Relaxed structures: HfTiB2

In HfTiB2, every Ti atom was replaced by V or Nb. Each began in the structure of HfTiB2, and the atoms and the lattice relaxed within its symmetry.

HfVB2 (Pmn21), held on the lattice of HfTiB2, relaxed in PBEsol:
{"group": "Pmn2_1", "cell": {"a": 3.123, "b": 6.268, "c": 4.73}, "sites": [["B", "2a", 0, 0.2042, 0.9128], ["B", "2a", 0, 0.7407, 0.6005], ["Hf", "2a", 0, 0.5868, 0.118], ["V", "2a", 0, 0.0625, 0.3687]]}
